Relaxed structures: WMo2Ge4Si2

Films of WMo2Ge4Si2 with (001) faces were cut to different thicknesses. Each has the bulk's composition, and bare surfaces. Indices refer to the conventional cell of the ordered crystal (C2/m). The in-plane lattice was held at the bulk's, and all atoms relaxed.

The (001) surface of WMo2Ge4Si2 (C2/m), 6.2 Å film, relaxed in PBEsol (Quantum ESPRESSO):
9
Lattice="6.5519 0 0 -0.8149 3.1644 0 0 0 17.1354" pbc="T T F"
Ge 0.716 0.184 6.438
Ge 2.538 2.341 6.514
Mo 4.885 1.258 6.671
Si 3.256 0.838 8.579
W 0.782 1.888 8.568
Si 4.859 2.938 8.557
Mo 3.23 2.519 10.465
Ge 5.577 1.436 10.621
Ge 1.662 0.428 10.697

The (001) surface of WMo2Ge4Si2 (C2/m), 12.5 Å film, relaxed in PBEsol (Quantum ESPRESSO):
18
Lattice="6.5519 0 0 -0.8149 3.1644 0 0 0 23.3675" pbc="T T F"
Ge 0.741 0.191 6.389
Ge 2.569 2.349 6.521
Mo 4.905 1.263 6.694
W 0.825 1.899 8.524
Si 4.895 2.948 8.538
Si 3.284 0.846 8.586
Ge 1.637 0.422 10.596
Ge 5.677 1.462 10.632
Mo 3.25 2.524 10.623
Ge 4.035 1.039 12.736
Mo 5.646 3.141 12.745
Ge 1.522 2.079 12.771
W 2.335 0.601 14.843
Si -0.124 1.655 14.782
Si 4.001 2.718 14.83
Mo 4.807 1.238 16.674
Ge 0.591 0.152 16.846
Ge 2.419 2.31 16.978

The (001) surface of WMo2Ge4Si2 (C2/m), 18.7 Å film, relaxed in PBEsol (Quantum ESPRESSO):
27
Lattice="6.5519 0 0 -0.8149 3.1644 0 0 0 29.5997" pbc="T T F"
Ge 0.746 0.192 6.386
Ge 2.575 2.35 6.52
Mo 4.91 1.264 6.693
W 0.836 1.902 8.528
Si 4.904 2.95 8.531
Si 3.293 0.848 8.58
Ge 1.65 0.425 10.587
Ge 5.683 1.464 10.625
Mo 3.262 2.527 10.623
Ge 4.064 1.046 12.728
Ge 1.549 2.086 12.747
Mo 5.667 3.146 12.772
W 2.378 0.612 14.8
Si -0.089 1.664 14.761
Si 4.03 2.725 14.839
Mo 4.826 1.243 16.827
Ge 0.692 0.178 16.872
Ge 2.392 2.303 16.853
Ge 3.106 0.8 19.013
Mo 0.679 1.862 18.977
Ge 4.81 2.926 18.975
Si 1.464 0.377 21.02
Si 5.589 1.439 21.068
W 3.105 2.487 21.072
Mo 5.583 3.125 22.907
Ge 1.366 2.039 23.08
Ge 4.01 1.033 23.214
